Relaxed structures: PbSnS2

In PbSnS2, one Sn atom in 8 was replaced by Ga, Sb or Au. All runs used one cell of 32 atoms, in which the atoms and the lattice relaxed.

PbSnS2 (P-1), relaxed in r2SCAN+SOC (doubtful: the cell's symmetry or starting geometry may have kept it from a lower structure):
{"group": "P-1", "cell": {"a": 4.151, "b": 7.182, "c": 7.229, "alpha": 80.14, "beta": 89.94, "gamma": 73.47}, "sites": [["Pb", "2i", 0.3743, 0.7508, 0.1258], ["S", "1c", 0, 0.5, 0], ["S", "1h", 0.5, 0.5, 0.5], ["S", "2i", 0.2511, 0.9955, 0.7346], ["Sn", "2i", 0.1241, 0.2502, 0.3775]]}

Ga substituting for Sn in PbSnS2 (P-1), 1 in 8, relaxed in r2SCAN (doubtful: the cells may differ in a second way, such as a distortion that only some of them made, so their differences needn't come from the stated change):
32
Lattice="-6.9042 -6.2644 -0.0429 -5.657 2.0521 -7.1204 8.1316 -2.1025 -7.0971" pbc="T T T"
Sn -4.495 -6.206 -13.956
S 0.446 -2.16 -13.145
Sn -1.354 -4.135 -12.19
S -3.326 -6.277 -11.517
S -3.235 -2.201 -11.469
Pb -5.115 -4.186 -10.488
Pb 1.78 -2.093 -10.399
S -0.206 -4.22 -9.751
S -0.206 -0.073 -9.701
Pb -2.023 -6.295 -8.655
Pb -8.929 -4.169 -8.667
Pb -1.994 -2.109 -8.69
S -4.007 -4.248 -7.797
S 2.964 -2.137 -7.777
S -3.963 -0.116 -7.784
Sn -5.728 -6.228 -6.872
Sn -5.69 -2.053 -6.857
Ga 1.247 -4.14 -6.831
S -0.793 -6.389 -6.07
S -7.655 -4.315 -6.101
S -0.841 -2.098 -5.989
Sn -2.543 -4.105 -5.115
Sn 4.35 -2.053 -5.111
Sn -2.495 -0.033 -5.13
S -4.537 -6.317 -4.424
S -4.507 -2.163 -4.425
Pb 0.557 -2.099 -3.354
Pb -6.382 -4.17 -3.34
S -1.481 -4.196 -2.614
S -1.433 -0.047 -2.588
Pb -3.261 -2.064 -1.504
S -5.237 -4.213 -0.705

Ga substituting for Sn in PbSnS2 (P-1), 1 in 8, relaxed in PBEsol:
32
Lattice="-6.7757 -6.143 0.0212 -5.5438 2.0755 -6.9943 8.0437 -2.0595 -7.0116" pbc="T T T"
Sn 2.38 0.036 -13.801
S 0.546 -2.025 -12.926
Sn -1.29 -4.072 -12.021
S -3.106 -6.115 -11.263
S -3.118 -2.038 -11.274
Pb -4.981 -4.069 -10.321
Pb 1.792 -2.042 -10.277
S -0.083 -4.085 -9.443
S -0.092 0.012 -9.43
Pb -1.953 -2.046 -8.585
Pb -1.954 -6.158 -8.529
Pb -8.771 -4.045 -8.515
S -3.844 -4.094 -7.572
S 2.945 -2.048 -7.582
S -3.848 0.013 -7.581
Ga 1.127 -4.106 -6.799
Sn -5.668 -2.027 -6.785
Sn 1.112 -0.007 -6.808
S -0.707 -6.151 -5.923
S -7.493 -4.085 -5.913
S -0.717 -2.04 -5.923
Sn -2.51 -4.09 -5.069
Sn 4.254 -2.031 -5.082
Sn -2.509 -0.026 -5.069
S -4.358 -6.137 -4.261
S -4.363 -2.034 -4.262
Pb -6.247 -4.075 -3.259
Pb 0.559 -2.072 -3.338
S -1.333 -4.092 -2.418
S -1.337 0 -2.43
Pb -3.237 -2.043 -1.52
S -5.104 -4.091 -0.576

Sb substituting for Sn in PbSnS2 (P-1), 1 in 8, relaxed in r2SCAN (doubtful: the cells may differ in a second way, such as a distortion that only some of them made, so their differences needn't come from the stated change):
32
Lattice="-7.0677 -6.3509 -0.1753 -5.865 2.012 -7.1463 8.244 -2.193 -7.0116" pbc="T T T"
Sn 2.169 -0.341 -14.064
S 0.493 -2.367 -13.188
Sn -1.616 -4.541 -12.442
S -3.274 -6.621 -11.485
S -3.41 -2.048 -11.39
Pb -5.436 -4.359 -10.557
Pb 1.63 -2.26 -10.54
S -0.124 -4.322 -9.354
S -0.07 -0.069 -9.437
Pb -9.228 -4.367 -8.859
Pb -2.197 -6.5 -8.813
Pb -2.27 -2.237 -8.774
S -3.959 -4.373 -7.859
S -4.114 0.015 -7.731
S 2.943 -2.108 -7.641
Sb 0.825 -4.323 -6.957
Sn -6.164 -2.231 -7.017
Sn 1.038 -0.205 -7.01
S -0.595 -2.358 -6.171
S -0.798 -6.108 -6.076
S -7.932 -4.106 -6.081
Sn -2.875 -4.383 -5.348
Sn 4.071 -2.193 -5.166
Sn -2.983 -0.117 -5.233
S -4.478 -6.4 -4.39
S -4.622 -2.038 -4.294
Pb -6.618 -4.331 -3.521
Pb 0.425 -2.176 -3.413
S -1.328 -4.241 -2.44
S -1.297 0.002 -2.345
Pb -3.425 -2.187 -1.684
S -5.105 -4.28 -0.703

Sb substituting for Sn in PbSnS2 (P-1), 1 in 8, relaxed in PBEsol:
32
Lattice="-6.8382 -6.1728 -0.0293 -5.6069 2.0412 -7.0275 8.0829 -2.0886 -7.0222" pbc="T T T"
Sn 2.33 -0.047 -13.871
S 0.494 -2.133 -12.986
Sn -1.351 -4.155 -12.158
S -3.162 -2.046 -11.361
S -3.135 -6.275 -11.323
Pb -5.087 -4.147 -10.357
Pb 1.755 -2.099 -10.37
S -0.111 -0.013 -9.465
S -0.063 -4.166 -9.312
Pb -2.023 -6.21 -8.607
Pb -8.845 -4.136 -8.62
Pb -2.036 -2.068 -8.603
S -3.885 -4.147 -7.654
S 2.915 -2.129 -7.62
S -3.891 -0.005 -7.632
Sb 1.045 -4.125 -6.847
Sn -5.758 -2.074 -6.843
Sn 1.103 -0.011 -6.845
S -0.644 -6.083 -6.007
S -7.573 -4.117 -5.96
S -0.643 -2.19 -6.029
Sn -2.607 -4.139 -5.101
Sn 4.213 -2.106 -5.094
Sn -2.634 0.01 -5.092
S -4.397 -6.194 -4.301
S -4.416 -2.058 -4.287
Pb -6.311 -4.135 -3.356
Pb 0.511 -2.054 -3.321
S -1.326 -4.137 -2.455
S -1.346 -0.002 -2.42
Pb -3.249 -2.057 -1.585
S -5.122 -4.103 -0.543

Au substituting for Sn in PbSnS2 (P-1), 1 in 8, relaxed in r2SCAN (doubtful: the cells may differ in a second way, such as a distortion that only some of them made, so their differences needn't come from the stated change):
32
Lattice="-7.1056 -6.3226 0.0206 -5.8664 2.1924 -6.9741 8.4304 -2.1166 -6.9096" pbc="T T T"
Sn 2.295 0.098 -13.581
S 0.88 -2.009 -12.845
Sn -1.904 -3.98 -11.954
S -3.421 -6.018 -11.173
Pb -5.444 -4.099 -10.262
Pb 1.829 -2.093 -10.081
S 0 -0.109 -9.21
S 0.232 -4.157 -9.024
Pb -2.018 -1.995 -8.494
Pb -2.061 -6.22 -8.42
Pb -9.109 -4.087 -8.433
S -4.063 -0.113 -7.755
S 3.402 -1.937 -7.569
S -4.036 -4.313 -7.462
Au 1.046 -4.25 -6.859
Sn -5.939 -1.838 -6.835
Sn -5.924 -6.203 -6.719
S -1.157 -1.951 -5.918
S -0.917 -6.731 -5.751
S -7.73 -4.384 -5.802
Sn 4.291 -2.043 -5.058
Sn -2.818 -3.999 -5.038
Sn -2.529 0.116 -4.998
S 1.97 -4.387 -4.718
S -4.454 -6.432 -4.114
S -4.555 -2.224 -4.14
Pb 0.581 -2.052 -3.336
Pb -6.58 -4.124 -3.175
S -1.395 -0.03 -2.541
S -1.366 -4.185 -2.28
Pb -3.349 -2.052 -1.509
S -4.95 -4.324 -0.565

Au substituting for Sn in PbSnS2 (P-1), 1 in 8, relaxed in PBEsol:
32
Lattice="-6.8535 -6.2041 0.0257 -5.6051 2.0974 -6.8983 8.1271 -2.0667 -6.9084" pbc="T T T"
Sn 2.337 0.026 -13.599
S 0.592 -2.015 -12.767
Sn -1.449 -4.142 -11.933
S -3.223 -6.096 -11.096
Pb -5.074 -4.077 -10.201
Pb 1.824 -2.079 -10.103
S -0.044 -0.059 -9.304
S 0.243 -4.052 -8.784
Pb -1.929 -6.116 -8.421
Pb -8.828 -4.155 -8.417
Pb -1.895 -2.074 -8.421
S -3.918 -4.113 -7.456
S 3.147 -1.843 -7.544
S -3.907 -0.025 -7.526
Sn -5.75 -2.037 -6.706
Sn 1.171 -0.009 -6.747
Au 1.177 -4.108 -6.644
S -0.911 -1.899 -5.858
S -0.871 -6.401 -5.769
S -7.562 -4.097 -5.784
Sn -2.579 -4.116 -4.996
Sn 4.285 -2.073 -5.044
Sn -2.571 0.008 -5
S 2.175 -4.196 -4.531
S -4.405 -6.163 -4.181
S -4.4 -2.101 -4.223
Pb 0.553 -2.089 -3.304
Pb -6.347 -4.112 -3.206
S -1.378 -4.089 -2.386
S -1.361 -0.008 -2.415
Pb -3.296 -2.064 -1.494
S -4.948 -4.29 -0.534

Au substituting for Sn in PbSnS2 (P-1), 1 in 8, relaxed in r2SCAN+SOC (doubtful: the cells may differ in a second way, such as a distortion that only some of them made, so their differences needn't come from the stated change):
32
Lattice="-7.1089 -6.3224 0.0225 -5.8749 2.2009 -6.9714 8.4344 -2.1146 -6.8968" pbc="T T T"
Sn 2.298 0.107 -13.563
S 0.889 -2 -12.826
Sn -1.91 -3.961 -11.935
S -3.419 -6.003 -11.166
Pb -5.454 -4.075 -10.271
Pb 1.811 -2.082 -10.068
S -0.001 -0.116 -9.191
S 0.241 -4.152 -9.021
Pb -2.026 -1.962 -8.487
Pb -2.1 -6.21 -8.401
Pb -9.103 -4.039 -8.424
S -4.084 -0.105 -7.753
S 3.407 -1.934 -7.55
S -4.058 -4.333 -7.434
Au 1.053 -4.252 -6.866
Sn -5.946 -1.825 -6.834
Sn -5.926 -6.204 -6.698
S -1.181 -1.96 -5.927
S -7.732 -4.392 -5.786
S -0.915 -6.739 -5.735
Sn -2.824 -3.997 -5.033
Sn 4.297 -2.049 -5.037
Sn -2.53 0.118 -4.986
S 1.96 -4.392 -4.732
S -4.443 -6.446 -4.097
S -4.556 -2.233 -4.132
Pb 0.597 -2.024 -3.32
Pb -6.593 -4.105 -3.176
S -1.392 -0.046 -2.547
S -1.367 -4.188 -2.265
Pb -3.355 -2.039 -1.522
S -4.947 -4.324 -0.562
